Relaxed structures: TiRuP

In TiRuP, every Ti atom was replaced by Zr or Hf. Each began in the structure of TiRuP, and the atoms and the lattice relaxed within its symmetry.

TiRuP (P-62m), relaxed in PBEsol (GPAW):
{"group": "P-62m", "cell": {"a": 6.206, "c": 3.63}, "sites": [["P", "1b", 0, 0, 0.5], ["P", "2c", "1/3", "2/3", 0], ["Ru", "3f", 0, 0.25, 0], ["Ti", "3g", 0, 0.5841, 0.5]]}

HfRuP (P-62m), relaxed in PBEsol (GPAW):
{"group": "P-62m", "cell": {"a": 6.379, "c": 3.752}, "sites": [["Hf", "3g", 0, 0.5839, 0.5], ["P", "1b", 0, 0, 0.5], ["P", "2c", "1/3", "2/3", 0], ["Ru", "3f", 0, 0.2453, 0]]}

ZrRuP (P-62m), held on the lattice of TiRuP, relaxed in PBEsol (GPAW):
{"group": "P-62m", "cell": {"a": 6.206, "c": 3.63}, "sites": [["P", "1b", 0, 0, 0.5], ["P", "2c", "1/3", "2/3", 0], ["Ru", "3f", 0, 0.2452, 0], ["Zr", "3g", 0, 0.5838, 0.5]]}
